Relaxed structures: Pb2CdI6

In Pb2CdI6, one Pb atom in 8 (site 1 of 2) was replaced by Ga or Ag. All runs used one cell of 36 atoms, in which the atoms and the lattice relaxed.

Ga substituting for Pb (site 1 of 2) in Pb2CdI6 (P3m1), 1 in 8, spin-polarized, relaxed in rev-vdW-DF2 (VASP):
{"group": "P3m1", "cell": {"a": 8.836, "c": 21.009}, "sites": [["Cd", "1c", "2/3", "1/3", 0.9993], ["Cd", "3d", 0.1667, 0.3334, 0.9988], ["Ga", "1a", 0, 0, 0.672], ["I", "1a", 0, 0, 0.2365], ["I", "1a", 0, 0, 0.9201], ["I", "1b", "1/3", "2/3", 0.078], ["I", "1b", "1/3", "2/3", 0.426], ["I", "1b", "1/3", "2/3", 0.765], ["I", "1c", "2/3", "1/3", 0.577], ["I", "3d", 0.0005, 0.5003, 0.2352], ["I", "3d", 0.1565, 0.313, 0.5826], ["I", "3d", 0.3142, 0.1571, 0.7601], ["I", "3d", 0.3331, 0.1666, 0.0785], ["I", "3d", 0.3335, 0.1668, 0.4235], ["I", "3d", 0.5006, 0.0012, 0.9194], ["Pb", "1c", "2/3", "1/3", 0.3289], ["Pb", "3d", 0.1673, 0.3346, 0.33], ["Pb", "3d", 0.5, 0, 0.671]]}

Ag substituting for Pb (site 1 of 2) in Pb2CdI6 (P3m1), 1 in 8, spin-polarized, relaxed in rev-vdW-DF2 (VASP):
{"group": "P3m1", "cell": {"a": 8.824, "c": 20.982}, "sites": [["Ag", "1a", 0, 0, 0.672], ["Cd", "1c", "2/3", "1/3", 0.9989], ["Cd", "3d", 0.1667, 0.3334, 0.9984], ["I", "1a", 0, 0, 0.2365], ["I", "1a", 0, 0, 0.9196], ["I", "1b", "1/3", "2/3", 0.0778], ["I", "1b", "1/3", "2/3", 0.4266], ["I", "1b", "1/3", "2/3", 0.7653], ["I", "1c", "2/3", "1/3", 0.5768], ["I", "3d", 0.0007, 0.5004, 0.235], ["I", "3d", 0.1554, 0.3108, 0.5834], ["I", "3d", 0.3119, 0.1559, 0.7598], ["I", "3d", 0.3331, 0.1665, 0.0783], ["I", "3d", 0.3336, 0.1668, 0.4238], ["I", "3d", 0.5006, 0.0013, 0.9188], ["Pb", "1c", "2/3", "1/3", 0.329], ["Pb", "3d", 0.1674, 0.3348, 0.3303], ["Pb", "3d", 0.5002, 0.0004, 0.6713]]}
